Tetragonal Rh5Pd4 from first principles

This crystal was built from Rh5Pt4 (I4/mmm) by replacing Pt by Pd.

Structure relaxed by r2SCAN in the program VASP. Also run on that structure: N12 (VASP). Relaxed separately: PBEsol (VASP) and the machine-learned potential MACE-MPA-0.

Computing times, on virtual CPUs of a shared Intel Xeon server
Method | k-points | One run
r2SCAN (VASP) | 9×9×9 | not given
r2SCAN (GPAW) | 9×9×9 | 12 min on 8 CPUs
PBEsol (VASP) | 9×9×9 | not given
N12 (VASP) | 9×9×9 | not given
MACE-MPA-0 | n/a | under 1 s on 1 CPU
One run is the wall time to compute the 9-atom cell from scratch, at fixed geometry with those k-points, plus any analysis of its bands, orbitals and charges, which differs between methods.

N12 is a nonseparable gradient functional of the Minnesota family, fitted to molecules and solids. The density of states is a broadened average over interpolated bands, and can be 20% or more from the value at the Fermi level itself.

Property | Method and value
Formation energy (eV/atom) | r2SCAN gives 0.103, PBEsol gives 0.095, MACE-MPA-0 gives 0.080
Volume per atom (Å³) | r2SCAN gives 14.31, PBEsol gives 13.96, MACE-MPA-0 gives 14.66
Bulk modulus (GPa) | MACE-MPA-0 gives 203
Density of states at E_F (states/eV per atom) | r2SCAN gives 1.94, PBEsol gives 1.97, N12 gives 2.12

It has no band gap in r2SCAN, and the states at the Fermi level are mainly Rh d and Pd d.

At 0 K, MACE-MPA-0 finds no imaginary vibration in a supercell of 72 atoms. In r2SCAN it is unstable against its elements.

The crystal is tetragonal, I4/mmm (No. 139), with a = 8.201 Å, c = 3.829 Å. Its sites are Rh 2a (0, 0, 0), 8i (0, 0.339, 0); Pd 8h (0.334, 0.334, 0).